Relaxed structures: Ga4N2AsSb

One point defect at a time was put into Ga4N2AsSb: Ga-on-As antisite; Ga-on-Sb antisite. The perfect cell has 32 atoms. Its lattice was held, and the atoms relaxed.

Ga4N2AsSb (P-4m2), relaxed in r2SCAN:
{"group": "P-4m2", "cell": {"a": 3.631, "c": 10.684}, "sites": [["As", "1b", 0.5, 0.5, 0], ["Ga", "2g", 0, 0.5, 0.1423], ["Ga", "2g", 0, 0.5, 0.6767], ["N", "2e", 0, 0, 0.2365], ["Sb", "1c", 0.5, 0.5, 0.5]]}

Ga4N2AsSb (P-4m2), relaxed in PBEsol:
{"group": "P-4m2", "cell": {"a": 3.597, "c": 10.852}, "sites": [["As", "1b", 0.5, 0.5, 0], ["Ga", "2g", 0, 0.5, 0.1424], ["Ga", "2g", 0, 0.5, 0.6764], ["N", "2e", 0, 0, 0.2366], ["Sb", "1c", 0.5, 0.5, 0.5]]}

A neutral Ga-on-As antisite in Ga4N2AsSb (P-4m2), 32-atom cell, relaxed in r2SCAN:
{"group": "I-4m2", "cell": {"a": 7.262, "c": 21.367}, "sites": [["As", "2b", 0, 0, 0.5], ["As", "4f", 0, 0.5, 0.5004], ["Ga", "2a", 0, 0, 0], ["Ga", "8i", 0, 0.2437, 0.927], ["Ga", "8i", 0, 0.2448, 0.6637], ["Ga", "8i", 0, 0.2489, 0.4289], ["Ga", "8i", 0, 0.2536, 0.1609], ["N", "16j", 0.2437, 0.2457, 0.3803], ["Sb", "2c", 0, 0.5, 0.25], ["Sb", "2d", 0, 0.5, 0.75], ["Sb", "4e", 0, 0, 0.2465]]}

A neutral Ga-on-As antisite in Ga4N2AsSb (P-4m2), 32-atom cell, relaxed in PBEsol:
{"group": "I-4m2", "cell": {"a": 7.194, "c": 21.704}, "sites": [["As", "2b", 0, 0, 0.5], ["As", "4f", 0, 0.5, 0.5001], ["Ga", "2a", 0, 0, 0], ["Ga", "8i", 0, 0.2437, 0.6641], ["Ga", "8i", 0, 0.2445, 0.9255], ["Ga", "8i", 0, 0.2486, 0.4287], ["Ga", "8i", 0, 0.2551, 0.161], ["N", "16j", 0.2443, 0.2458, 0.3802], ["Sb", "2c", 0, 0.5, 0.25], ["Sb", "2d", 0, 0.5, 0.75], ["Sb", "4e", 0, 0, 0.2462]]}

A neutral Ga-on-Sb antisite in Ga4N2AsSb (P-4m2), 32-atom cell, relaxed in r2SCAN:
{"group": "I-4m2", "cell": {"a": 7.262, "c": 21.367}, "sites": [["As", "2a", 0, 0, 0], ["As", "2b", 0, 0, 0.5], ["As", "4f", 0, 0.5, 0.5006], ["Ga", "2c", 0, 0.5, 0.25], ["Ga", "8i", 0, 0.2488, 0.6616], ["Ga", "8i", 0, 0.2491, 0.9283], ["Ga", "8i", 0, 0.2503, 0.4293], ["Ga", "8i", 0, 0.2702, 0.1633], ["N", "16j", 0.2493, 0.2495, 0.3817], ["Sb", "2d", 0, 0.5, 0.75], ["Sb", "4e", 0, 0, 0.2493]]}

A neutral Ga-on-Sb antisite in Ga4N2AsSb (P-4m2), 32-atom cell, relaxed in PBEsol:
{"group": "I-4m2", "cell": {"a": 7.194, "c": 21.704}, "sites": [["As", "2a", 0, 0, 0], ["As", "2b", 0, 0, 0.5], ["As", "4f", 0, 0.5, 0.5008], ["Ga", "2c", 0, 0.5, 0.25], ["Ga", "8i", 0, 0.2489, 0.6614], ["Ga", "8i", 0, 0.2492, 0.9283], ["Ga", "8i", 0, 0.2504, 0.4295], ["Ga", "8i", 0, 0.2709, 0.1618], ["N", "16j", 0.2489, 0.2497, 0.3819], ["Sb", "2d", 0, 0.5, 0.75], ["Sb", "4e", 0, 0, 0.249]]}
